Relaxed structures: Sc5GaN6

Biaxial strain was applied to Sc5GaN6 in the (001) plane. Positive strain is tensile. Indices refer to the conventional cell of the ordered crystal (C2/m). On the cubic axes of the simpler crystal in which Sc and Ga aren't told apart, (001) is of the type {111}. The atoms and the rest of the lattice relaxed, so that the only stress is the imposed one.

Sc5GaN6 (C2/m), relaxed in HSE06 (VASP):
{"group": "C2/m", "cell": {"a": 5.464, "b": 9.457, "c": 5.461, "beta": 109.52}, "sites": [["Ga", "2a", 0, 0, 0], ["N", "4i", 0.2484, 0, 0.7502], ["N", "8j", 0.2482, 0.1656, 0.2481], ["Sc", "2d", 0, 0.5, 0.5], ["Sc", "4g", 0, 0.333, 0], ["Sc", "4h", 0, 0.1657, 0.5]]}

Sc5GaN6 (C2/m), +1% biaxial strain in the (001) plane, relaxed in HSE06 (VASP):
{"group": "C2/m", "cell": {"a": 5.518, "b": 9.552, "c": 5.448, "beta": 109.78}, "sites": [["Ga", "2a", 0, 0, 0], ["N", "4i", 0.2485, 0, 0.7499], ["N", "8j", 0.2483, 0.1656, 0.2482], ["Sc", "2d", 0, 0.5, 0.5], ["Sc", "4g", 0, 0.3329, 0], ["Sc", "4h", 0, 0.1653, 0.5]]}

Sc5GaN6 (C2/m), +1% biaxial strain in the (001) plane, relaxed in PBEsol (VASP):
{"group": "C2/m", "cell": {"a": 5.496, "b": 9.512, "c": 5.423, "beta": 109.8}, "sites": [["Ga", "2a", 0, 0, 0], ["N", "4i", 0.2495, 0, 0.749], ["N", "8j", 0.2491, 0.1663, 0.2486], ["Sc", "2d", 0, 0.5, 0.5], ["Sc", "4g", 0, 0.333, 0], ["Sc", "4h", 0, 0.1658, 0.5]]}

Sc5GaN6 (C2/m), +1% biaxial strain in the (001) plane, relaxed in r2SCAN (VASP):
{"group": "C2/m", "cell": {"a": 5.534, "b": 9.578, "c": 5.462, "beta": 109.78}, "sites": [["Ga", "2a", 0, 0, 0], ["N", "4i", 0.2484, 0, 0.75], ["N", "8j", 0.2483, 0.1656, 0.2481], ["Sc", "2d", 0, 0.5, 0.5], ["Sc", "4g", 0, 0.3329, 0], ["Sc", "4h", 0, 0.1654, 0.5]]}

Sc5GaN6 (C2/m), +2% biaxial strain in the (001) plane, relaxed in HSE06 (VASP):
{"group": "C2/m", "cell": {"a": 5.573, "b": 9.646, "c": 5.434, "beta": 110.03}, "sites": [["Ga", "2a", 0, 0, 0], ["N", "4i", 0.2485, 0, 0.7496], ["N", "8j", 0.2483, 0.1656, 0.2482], ["Sc", "2d", 0, 0.5, 0.5], ["Sc", "4g", 0, 0.3328, 0], ["Sc", "4h", 0, 0.1649, 0.5]]}

Sc5GaN6 (C2/m), +2% biaxial strain in the (001) plane, relaxed in PBEsol (VASP):
{"group": "C2/m", "cell": {"a": 5.55, "b": 9.607, "c": 5.407, "beta": 110.06}, "sites": [["Ga", "2a", 0, 0, 0], ["N", "4i", 0.2496, 0, 0.7487], ["N", "8j", 0.2492, 0.1663, 0.2487], ["Sc", "2d", 0, 0.5, 0.5], ["Sc", "4g", 0, 0.3329, 0], ["Sc", "4h", 0, 0.1654, 0.5]]}

Sc5GaN6 (C2/m), +2% biaxial strain in the (001) plane, relaxed in r2SCAN (VASP):
{"group": "C2/m", "cell": {"a": 5.588, "b": 9.672, "c": 5.448, "beta": 110.04}, "sites": [["Ga", "2a", 0, 0, 0], ["N", "4i", 0.2485, 0, 0.7496], ["N", "8j", 0.2483, 0.1657, 0.2482], ["Sc", "2d", 0, 0.5, 0.5], ["Sc", "4g", 0, 0.3328, 0], ["Sc", "4h", 0, 0.165, 0.5]]}

Sc5GaN6 (C2/m), +3% biaxial strain in the (001) plane, relaxed in HSE06 (VASP):
{"group": "C2/m", "cell": {"a": 5.628, "b": 9.741, "c": 5.42, "beta": 110.29}, "sites": [["Ga", "2a", 0, 0, 0], ["N", "4i", 0.2485, 0, 0.7493], ["N", "8j", 0.2483, 0.1656, 0.2482], ["Sc", "2d", 0, 0.5, 0.5], ["Sc", "4g", 0, 0.3326, 0], ["Sc", "4h", 0, 0.1644, 0.5]]}

Sc5GaN6 (C2/m), +3% biaxial strain in the (001) plane, relaxed in PBEsol (VASP):
{"group": "C2/m", "cell": {"a": 5.605, "b": 9.701, "c": 5.391, "beta": 110.33}, "sites": [["Ga", "2a", 0, 0, 0], ["N", "4i", 0.2497, 0, 0.7483], ["N", "8j", 0.2492, 0.1664, 0.2487], ["Sc", "2d", 0, 0.5, 0.5], ["Sc", "4g", 0, 0.3327, 0], ["Sc", "4h", 0, 0.165, 0.5]]}

Sc5GaN6 (C2/m), +3% biaxial strain in the (001) plane, relaxed in r2SCAN (VASP):
{"group": "C2/m", "cell": {"a": 5.643, "b": 9.767, "c": 5.433, "beta": 110.3}, "sites": [["Ga", "2a", 0, 0, 0], ["N", "4i", 0.2486, 0, 0.7493], ["N", "8j", 0.2484, 0.1657, 0.2482], ["Sc", "2d", 0, 0.5, 0.5], ["Sc", "4g", 0, 0.3326, 0], ["Sc", "4h", 0, 0.1646, 0.5]]}

Sc5GaN6 (C2/m), +3% biaxial strain in the (001) plane, other dimensions held, relaxed in HSE06 (VASP):
{"group": "C2/m", "cell": {"a": 5.628, "b": 9.741, "c": 5.48, "beta": 110.06}, "sites": [["Ga", "2a", 0, 0, 0], ["N", "4i", 0.2487, 0, 0.7491], ["N", "8j", 0.2484, 0.1657, 0.2483], ["Sc", "2d", 0, 0.5, 0.5], ["Sc", "4g", 0, 0.3326, 0], ["Sc", "4h", 0, 0.1646, 0.5]]}

Sc5GaN6 (C2/m), +3% biaxial strain in the (001) plane, other dimensions held, relaxed in PBEsol (VASP):
{"group": "C2/m", "cell": {"a": 5.605, "b": 9.701, "c": 5.458, "beta": 110.07}, "sites": [["Ga", "2a", 0, 0, 0], ["N", "4i", 0.2499, 0, 0.7481], ["N", "8j", 0.2494, 0.1665, 0.2488], ["Sc", "2d", 0, 0.5, 0.5], ["Sc", "4g", 0, 0.3327, 0], ["Sc", "4h", 0, 0.1652, 0.5]]}

Sc5GaN6 (C2/m), +3% biaxial strain in the (001) plane, other dimensions held, relaxed in r2SCAN (VASP):
{"group": "C2/m", "cell": {"a": 5.643, "b": 9.767, "c": 5.495, "beta": 110.06}, "sites": [["Ga", "2a", 0, 0, 0], ["N", "4i", 0.2488, 0, 0.749], ["N", "8j", 0.2485, 0.1658, 0.2483], ["Sc", "2d", 0, 0.5, 0.5], ["Sc", "4g", 0, 0.3326, 0], ["Sc", "4h", 0, 0.1647, 0.5]]}
